Relaxed structures: ScHfRhCo

Films of ScHfRhCo with (110) faces were cut to different thicknesses. Each has the bulk's composition, and bare surfaces. The in-plane lattice was held at the bulk's, and all atoms relaxed.

ScHfRhCo (F-43m), spin-polarized, relaxed in PBEsol:
{"group": "F-43m", "cell": {"a": 6.32}, "sites": [["Co", "4c", 0.25, 0.25, 0.25], ["Hf", "4b", 0, 0, 0.5], ["Rh", "4d", 0.25, 0.25, 0.75], ["Sc", "4a", 0, 0, 0]]}

The (110) surface of ScHfRhCo (F-43m), 4.5 Å film, spin-polarized, relaxed in r2SCAN:
8
Lattice="6.4083 0 0 0 4.5313 0 0 0 15.2354" pbc="T T F"
Sc 3.209 2.266 6.359
Hf 6.399 2.266 6.581
Rh 1.529 0 6.717
Co 4.883 0 6.728
Co 1.679 2.266 8.508
Rh 4.733 2.266 8.518
Hf 3.195 0 8.655
Sc 0.005 0 8.876

The (110) surface of ScHfRhCo (F-43m), 4.5 Å film, spin-polarized, relaxed in PBEsol:
8
Lattice="6.3204 0 0 0 4.4692 0 0 0 15.2354" pbc="T T F"
Sc 3.168 2.235 6.368
Hf 6.306 2.235 6.581
Rh 1.506 0 6.679
Co 4.821 0 6.814
Co 1.661 2.235 8.422
Rh 4.666 2.235 8.556
Hf 3.146 0 8.654
Sc 0.008 0 8.867

The (110) surface of ScHfRhCo (F-43m), 6.7 Å film, spin-polarized, relaxed in r2SCAN:
12
Lattice="6.4083 0 0 0 4.5313 0 0 0 17.4708" pbc="T T F"
Sc 3.206 2.266 6.37
Hf 6.407 2.266 6.541
Rh 1.568 0 6.65
Co 4.837 0 6.651
Sc 0.006 0 8.735
Hf 3.197 0 8.735
Co 1.615 2.266 8.735
Rh 4.8 2.266 8.735
Rh 1.568 0 10.821
Co 4.837 0 10.82
Hf 6.407 2.266 10.93
Sc 3.206 2.266 11.101

The (110) surface of ScHfRhCo (F-43m), 6.7 Å film, spin-polarized, relaxed in PBEsol:
12
Lattice="6.3204 0 0 0 4.4692 0 0 0 17.4708" pbc="T T F"
Sc 3.182 2.235 6.376
Rh 1.551 0 6.646
Hf 6.312 2.235 6.558
Co 4.779 0 6.738
Sc 0 0 8.735
Hf 3.151 0 8.735
Co 1.568 2.235 8.735
Rh 4.713 2.235 8.735
Co 4.779 0 10.733
Rh 1.551 0 10.825
Hf 6.312 2.235 10.913
Sc 3.182 2.235 11.095

The (110) surface of ScHfRhCo (F-43m), 8.9 Å film, spin-polarized, relaxed in r2SCAN:
16
Lattice="6.4083 0 0 0 4.5313 0 0 0 19.7063" pbc="T T F"
Sc 3.196 2.266 6.335
Hf 0.011 2.266 6.511
Rh 1.554 0 6.664
Co 4.854 0 6.667
Hf 3.201 0 8.69
Co 1.601 2.266 8.697
Rh 4.806 2.266 8.692
Sc 0.003 0 8.758
Sc 3.207 2.266 10.948
Rh 1.602 0 11.014
Co 4.805 0 11.009
Hf 6.405 2.266 11.016
Co 1.649 2.266 13.039
Rh 4.758 2.266 13.042
Hf 3.215 0 13.196
Sc 6.4 0 13.371

The (110) surface of ScHfRhCo (F-43m), 8.9 Å film, spin-polarized, relaxed in PBEsol:
16
Lattice="6.3204 0 0 0 4.4692 0 0 0 19.7063" pbc="T T F"
Sc 3.177 2.235 6.358
Hf 6.314 2.235 6.546
Rh 1.534 0 6.67
Co 4.794 0 6.774
Hf 3.156 0 8.693
Co 1.572 2.235 8.679
Rh 4.736 2.235 8.712
Sc 6.32 0 8.774
Sc 3.159 2.235 10.932
Rh 1.575 0 10.994
Co 4.732 0 11.027
Hf 6.316 2.235 11.013
Co 1.634 2.235 12.932
Rh 4.694 2.235 13.036
Hf 3.154 0 13.161
Sc 0.016 0 13.349

The (110) surface of ScHfRhCo (F-43m), 11.2 Å film, spin-polarized, relaxed in r2SCAN:
20
Lattice="6.4083 0 0 0 4.5313 0 0 0 21.9417" pbc="T T F"
Sc 3.199 2.266 6.319
Hf 0.007 2.266 6.508
Rh 1.551 0 6.645
Co 4.854 0 6.657
Sc 0.002 0 8.735
Hf 3.198 0 8.673
Co 1.61 2.266 8.708
Rh 4.8 2.266 8.709
Rh 1.612 0 10.971
Co 4.793 0 10.971
Hf 0.005 2.266 10.971
Sc 3.206 2.266 10.971
Sc 0.002 0 13.206
Co 1.61 2.266 13.233
Rh 4.8 2.266 13.233
Hf 3.198 0 13.268
Rh 1.551 0 15.296
Co 4.854 0 15.285
Hf 0.007 2.266 15.433
Sc 3.199 2.266 15.623

The (110) surface of ScHfRhCo (F-43m), 11.2 Å film, spin-polarized, relaxed in PBEsol:
20
Lattice="6.3204 0 0 0 4.4692 0 0 0 21.9417" pbc="T T F"
Sc 3.181 2.235 6.344
Hf 6.312 2.235 6.552
Rh 1.537 0 6.668
Co 4.794 0 6.772
Hf 3.156 0 8.695
Co 1.575 2.235 8.736
Rh 4.726 2.235 8.744
Sc 0 0 8.76
Rh 1.593 0 10.971
Co 4.731 0 10.971
Sc 3.16 2.235 10.971
Hf 6.319 2.235 10.971
Sc 0 0 13.182
Hf 3.156 0 13.247
Co 1.575 2.235 13.206
Rh 4.726 2.235 13.198
Co 4.794 0 15.17
Rh 1.537 0 15.274
Hf 6.312 2.235 15.39
Sc 3.181 2.235 15.597
